Relaxed structures: Ti4CN3

Biaxial strain was applied to Ti4CN3 in the (001) plane. Positive strain is tensile. Indices refer to the conventional cell of the ordered crystal (C2/m). On the cubic axes of the simpler crystal in which C and N aren't told apart, (001) is of the type {311}. The atoms and the rest of the lattice relaxed, so that the only stress is the imposed one.

Ti4CN3 (C2/m), relaxed in r2SCAN (VASP):
{"group": "C2/m", "cell": {"a": 10.005, "b": 3.012, "c": 5.218, "beta": 100.0}, "sites": [["C", "2d", 0, 0.5, 0.5], ["N", "2a", 0, 0, 0], ["N", "4i", 0.249, 0, 0.7515], ["Ti", "4i", 0.1235, 0.5, 0.8719], ["Ti", "4i", 0.1236, 0, 0.3757]]}

Ti4CN3 (C2/m), +0.75% biaxial strain in the (001) plane, relaxed in r2SCAN (VASP):
{"group": "C2/m", "cell": {"a": 10.08, "b": 3.034, "c": 5.199, "beta": 100.07}, "sites": [["C", "2d", 0, 0.5, 0.5], ["N", "2a", 0, 0, 0], ["N", "4i", 0.2489, 0, 0.7513], ["Ti", "4i", 0.1233, 0, 0.3759], ["Ti", "4i", 0.1235, 0.5, 0.8724]]}

Ti4CN3 (C2/m), +0.75% biaxial strain in the (001) plane, relaxed in PBEsol (VASP):
{"group": "C2/m", "cell": {"a": 9.998, "b": 3.011, "c": 5.156, "beta": 100.02}, "sites": [["C", "2d", 0, 0.5, 0.5], ["N", "2a", 0, 0, 0], ["N", "4i", 0.2489, 0, 0.751], ["Ti", "4i", 0.1237, 0.5, 0.8734], ["Ti", "4i", 0.1239, 0, 0.3754]]}

Ti4CN3 (C2/m), +1.5% biaxial strain in the (001) plane, relaxed in r2SCAN (VASP):
{"group": "C2/m", "cell": {"a": 10.155, "b": 3.057, "c": 5.181, "beta": 100.16}, "sites": [["C", "2d", 0, 0.5, 0.5], ["N", "2a", 0, 0, 0], ["N", "4i", 0.2488, 0, 0.7512], ["Ti", "4i", 0.123, 0, 0.3762], ["Ti", "4i", 0.1236, 0.5, 0.873]]}

Ti4CN3 (C2/m), +1.5% biaxial strain in the (001) plane, relaxed in PBEsol (VASP):
{"group": "C2/m", "cell": {"a": 10.072, "b": 3.033, "c": 5.138, "beta": 100.07}, "sites": [["C", "2d", 0, 0.5, 0.5], ["N", "2a", 0, 0, 0], ["N", "4i", 0.2488, 0, 0.751], ["Ti", "4i", 0.1236, 0, 0.3756], ["Ti", "4i", 0.1237, 0.5, 0.8739]]}

Ti4CN3 (C2/m), +2.25% biaxial strain in the (001) plane, relaxed in r2SCAN (VASP):
{"group": "C2/m", "cell": {"a": 10.23, "b": 3.08, "c": 5.164, "beta": 100.27}, "sites": [["C", "2d", 0, 0.5, 0.5], ["N", "2a", 0, 0, 0], ["N", "4i", 0.2486, 0, 0.7511], ["Ti", "4i", 0.1227, 0, 0.3766], ["Ti", "4i", 0.1236, 0.5, 0.8736]]}

Ti4CN3 (C2/m), +2.25% biaxial strain in the (001) plane, relaxed in PBEsol (VASP):
{"group": "C2/m", "cell": {"a": 10.147, "b": 3.056, "c": 5.12, "beta": 100.13}, "sites": [["C", "2d", 0, 0.5, 0.5], ["N", "2a", 0, 0, 0], ["N", "4i", 0.2487, 0, 0.7509], ["Ti", "4i", 0.1233, 0, 0.376], ["Ti", "4i", 0.1238, 0.5, 0.8745]]}

Ti4CN3 (C2/m), +2.25% biaxial strain in the (001) plane, other dimensions held, relaxed in r2SCAN (VASP):
{"group": "C2/m", "cell": {"a": 10.23, "b": 3.08, "c": 5.221, "beta": 100.22}, "sites": [["C", "2d", 0, 0.5, 0.5], ["N", "2a", 0, 0, 0], ["N", "4i", 0.2487, 0, 0.7513], ["Ti", "4i", 0.1228, 0, 0.3765], ["Ti", "4i", 0.1236, 0.5, 0.8728]]}

Ti4CN3 (C2/m), +2.25% biaxial strain in the (001) plane, other dimensions held, relaxed in PBEsol (VASP):
{"group": "C2/m", "cell": {"a": 10.147, "b": 3.056, "c": 5.179, "beta": 100.22}, "sites": [["C", "2d", 0, 0.5, 0.5], ["N", "2a", 0, 0, 0], ["N", "4i", 0.2487, 0, 0.751], ["Ti", "4i", 0.1234, 0, 0.3759], ["Ti", "4i", 0.1237, 0.5, 0.8739]]}
